Relaxed structures: TaW2N3

In TaW2N3, every W atom was replaced by Nb or Mo. Each began in the structure of TaW2N3, and the atoms and the lattice relaxed within its symmetry.

TaW2N3 (P-62m), relaxed in AM05 (VASP):
{"group": "P-62m", "cell": {"a": 4.966, "c": 2.857}, "sites": [["N", "3f", 0, 0.6654, 0], ["Ta", "1b", 0, 0, 0.5], ["W", "2d", "1/3", "2/3", 0.5]]}

TaW2N3 (P-62m), relaxed in r2SCAN (our DFT code):
{"group": "P-62m", "cell": {"a": 4.999, "c": 2.876}, "sites": [["N", "3f", 0, 0.666, 0], ["Ta", "1b", 0, 0, 0.5], ["W", "2d", "1/3", "2/3", 0.5]]}

TaW2N3 (P-62m), relaxed in WC (SIESTA):
{"group": "P-62m", "cell": {"a": 4.998, "c": 2.872}, "sites": [["N", "3f", 0, 0.6664, 0], ["Ta", "1b", 0, 0, 0.5], ["W", "2d", "1/3", "2/3", 0.5]]}

TaNb2N3 (P-62m), relaxed in AM05 (VASP):
{"group": "P-62m", "cell": {"a": 5.089, "c": 2.869}, "sites": [["N", "3f", 0, 0.6735, 0], ["Nb", "2d", "1/3", "2/3", 0.5], ["Ta", "1b", 0, 0, 0.5]]}

TaNb2N3 (P-62m), relaxed in WC (SIESTA):
{"group": "P-62m", "cell": {"a": 5.095, "c": 2.87}, "sites": [["N", "3f", 0, 0.6717, 0], ["Nb", "2d", "1/3", "2/3", 0.5], ["Ta", "1b", 0, 0, 0.5]]}

TaMo2N3 (P-62m), relaxed in AM05 (VASP):
{"group": "P-62m", "cell": {"a": 4.971, "c": 2.829}, "sites": [["Mo", "2d", "1/3", "2/3", 0.5], ["N", "3f", 0, 0.6676, 0], ["Ta", "1b", 0, 0, 0.5]]}

TaMo2N3 (P-62m), relaxed in r2SCAN (our DFT code):
{"group": "P-62m", "cell": {"a": 5.011, "c": 2.848}, "sites": [["Mo", "2d", "1/3", "2/3", 0.5], ["N", "3f", 0, 0.67, 0], ["Ta", "1b", 0, 0, 0.5]]}

TaMo2N3 (P-62m), relaxed in WC (SIESTA):
{"group": "P-62m", "cell": {"a": 5.002, "c": 2.842}, "sites": [["Mo", "2d", "1/3", "2/3", 0.5], ["N", "3f", 0, 0.6691, 0], ["Ta", "1b", 0, 0, 0.5]]}

TaNb2N3 (P-62m), held on the lattice of TaW2N3, relaxed in PBEsol (our DFT code):
{"group": "P-62m", "cell": {"a": 4.977, "c": 2.863}, "sites": [["N", "3f", 0, 0.6704, 0], ["Nb", "2d", "1/3", "2/3", 0.5], ["Ta", "1b", 0, 0, 0.5]]}

TaNb2N3 (P-62m), held on the lattice of TaW2N3, relaxed in AM05 (VASP):
{"group": "P-62m", "cell": {"a": 4.966, "c": 2.857}, "sites": [["N", "3f", 0, 0.6727, 0], ["Nb", "2d", "1/3", "2/3", 0.5], ["Ta", "1b", 0, 0, 0.5]]}

TaNb2N3 (P-62m), held on the lattice of TaW2N3, relaxed in r2SCAN (our DFT code):
{"group": "P-62m", "cell": {"a": 4.998, "c": 2.876}, "sites": [["N", "3f", 0, 0.6713, 0], ["Nb", "2d", "1/3", "2/3", 0.5], ["Ta", "1b", 0, 0, 0.5]]}

TaNb2N3 (P-62m), held on the lattice of TaW2N3, relaxed in WC (SIESTA):
{"group": "P-62m", "cell": {"a": 4.997, "c": 2.873}, "sites": [["N", "3f", 0, 0.6709, 0], ["Nb", "2d", "1/3", "2/3", 0.5], ["Ta", "1b", 0, 0, 0.5]]}
